Orthorhombic PtInPb from first principles

This crystal was derived from PtCdPb (Imma; itself made from Au2Bi by substitution) by replacing Cd by In.

We optimised the atoms and lattice with plane-wave LDA in VASP, keeping the symmetry. For comparison we relaxed it with the machine-learned potential PET-OMat-S.

Computing times, on virtual CPUs of a shared server
Method | k-points | One run
LDA (VASP) | 8×8×8 | 2.8 min on 2 CPUs
SCAN (VASP) | 8×8×8 | 16 min on 2 CPUs
PET-OMat-S | n/a | under 1 s on 1 CPU
One run is the wall time to compute the 6-atom cell from scratch, at fixed geometry with those k-points, plus any analysis of its bands, orbitals and charges, which differs between methods.

A machine-learned potential finds that this structure, once disturbed, distorts and gains at least 7 meV per atom. The density of states is a broadened average over interpolated bands, and can be 20% or more from the value at the Fermi level itself.

The crystal is orthorhombic (Imma). Its primitive cell in POSCAR format:
PtInPb
1.0
-3.3069 2.8535 3.4239
3.3069 -2.8535 3.4239
3.3069 2.8535 -3.4239
In Pt Pb
2 2 2
Direct
0.5 0.5 0.5
0.5 0 0
0 0.5 0.5
0.5 0.5 0
0.8977 0.1477 0.75
0.1023 0.8523 0.25

At 0 K, PET-OMat-S finds it unstable, with imaginary vibration at the zone centre (down to 41i cm⁻¹).

Method | Formation energy (eV/atom) | Volume per atom (Å³) | Bulk modulus (GPa) | Density of states at E_F (states/eV per atom)
LDA | −0.243 | 21.54 | n/a | 0.27
PET-OMat-S | −0.223 | 23.27 | 74 | n/a

It has no band gap in LDA.